Relaxed structures: Na3SbSe3

One point defect at a time was put into Na3SbSe3: Sb vacancy; Se-on-Sb antisite. The perfect cell has 28 atoms. Its lattice was held, and the atoms relaxed.

Na3SbSe3 (P213), relaxed in PBE (VASP):
{"group": "P2_13", "cell": {"a": 9.074}, "sites": [["Na", "4a", 0.0843, 0.9157, 0.4157], ["Na", "4a", 0.1787, 0.6787, 0.8213], ["Na", "4a", 0.1862, 0.3138, 0.6862], ["Sb", "4a", 0.0369, 0.0369, 0.0369], ["Se", "12b", 0.0006, 0.2623, 0.3861]]}

A neutral Sb vacancy in Na3SbSe3 (P213), 28-atom cell, spin-polarized, relaxed in PBE (VASP):
27
Lattice="9.0738 0 0 0 9.0738 0 0 0 9.0738" pbc="T T T"
Sb 0.303 0.349 0.31
Na 8.368 3.842 0.85
Se 0.137 6.913 1.037
Na 2.918 6.201 1.764
Na 6.286 7.438 1.773
Se 5.494 4.544 2.039
Na 6.217 1.779 2.693
Na 2.818 2.928 2.768
Se 3.727 0.095 3.035
Se 8.966 2.45 3.437
Na 0.904 8.383 3.866
Sb 8.558 5.032 4.472
Se 2.061 5.49 4.553
Se 7.281 7.454 4.579
Se 4.445 1.333 5.028
Na 4.422 7.306 5.279
Na 7.512 1.42 6.02
Na 1.723 2.73 6.038
Se 8.129 4.276 6.877
Se 1.038 9.007 6.937
Na 1.609 6.044 7.527
Na 7.39 7.165 7.504
Na 3.751 0.686 8.016
Se 4.46 6.837 8.251
Sb 4.905 4.273 8.609
Se 2.477 3.348 8.887
Se 6.864 0.933 8.994

A neutral Se-on-Sb antisite in Na3SbSe3 (P213), 28-atom cell, spin-polarized, relaxed in PBE (VASP):
{"group": "R3", "cell": {"a": 12.832, "c": 15.716}, "sites": [["Na", "3a", 0, 0, 0.1749], ["Na", "3a", 0, 0, 0.6924], ["Na", "3a", 0, 0, 0.9163], ["Na", "9b", 0.0424, 0.4564, 0.7689], ["Na", "9b", 0.0431, 0.4484, 0.2738], ["Na", "9b", 0.0547, 0.791, 0.3615], ["Sb", "9b", 0.0219, 0.552, 0.5097], ["Se", "3a", 0, 0, 0.5006], ["Se", "9b", 0.1523, 0.4594, 0.4567], ["Se", "9b", 0.1646, 0.4505, 0.9474], ["Se", "9b", 0.1651, 0.7034, 0.2072], ["Se", "9b", 0.1698, 0.7135, 0.7135]]}
